Computed properties of MgHgZn2Te3Se (P1)

MgHgZn2Te3Se was built from MgHgZn2Te4 (I-4; itself made from HgTe by substitution) by replacing 25% of the Te by Se in an ordered pattern.

Method
Structure relaxed by HSE06 in our DFT code. Relaxed separately: r2SCAN (our DFT code) and the machine-learned potential PET-MAD-S 1.6+D3(BJ).

Computing times, on virtual CPUs of a shared Intel Xeon server
Method | k-points | One run
HSE06 (our DFT code) | 3×3×3 | 2.4 min on 1 CPU
r2SCAN (our DFT code) | 6×6×6 | 2.5 min on 4 CPUs
GLLB-SC (GPAW) | 6×6×6 | not given
PET-MAD-S 1.6+D3(BJ) | n/a | under 1 s on 1 CPU
One run is the wall time to compute the 8-atom cell from scratch, at fixed geometry with those k-points, plus any analysis of its bands, orbitals and charges, which differs between methods. Semilocal runs correct the energies, forces and stresses of HSE06 (our DFT code) for a coarse k-mesh, and a single run's time leaves them out.

Spin-orbit coupling is left out of the properties listed below, though the crystal holds Hg and Te. The HSE06 k-mesh is coarse, which can put its gap about 0.05 eV off.

Properties
Property | HSE06 | r2SCAN | PET-MAD-S 1.6+D3(BJ)
Band gap (eV) | 1.66 | 1.25 | n/a
Formation energy (eV/atom) | −0.680 | −0.642 | −0.646
Volume per atom (Å³) | 29.98 | 29.77 | 29.16
Bulk modulus (GPa) | 45 | 46 | 47

In HSE06 the gap is direct. vdW-DF2 typically makes a semiconductor's gap 1.0 eV too narrow. VdW-DF2 in the program VASP disagrees on the band gap, giving 0.63 eV. PBEsol in our DFT code disagrees on the band gap, giving 0.78 eV.

Stability
At 0 K, PBEsol in our DFT code finds no imaginary vibration at the zone centre. Its HSE06 energy of mixing from MgHgZn2Te4 and MgHgZn2Se4 in the I-4 structure is +9 meV/atom.

Structure
The crystal is triclinic, P1 (No. 1), with a = 6.235 Å, b = 6.240 Å, c = 7.564 Å, α = 114.3°, β = 114.0°, γ = 90.1°. Its sites are Mg (0.230, 0.762, 0.487); Zn (0.996, 0.995, 0.014), (0.762, 0.236, 0.492); Se (0.879, 0.896, 0.253); Te (0.376, 0.358, 0.258), (0.647, 0.117, 0.747), (0.105, 0.630, 0.747); Hg (0.506, 0.505, 0.001).